Relaxed structures: Ge

In pure Ge, every Ge atom was replaced by C, Al or Si. Each began in the structure of Ge, and the atoms and the lattice relaxed within its symmetry.

Al (R-3c), unstable to distortion according to a learned potential, relaxed in PBEsol (GPAW):
{"group": "R-3c", "cell": {"a": 9.121, "c": 5.568}, "sites": [["Al", "6a", 0, 0, 0.25], ["Al", "18e", 0, 0.4667, 0.75]]}
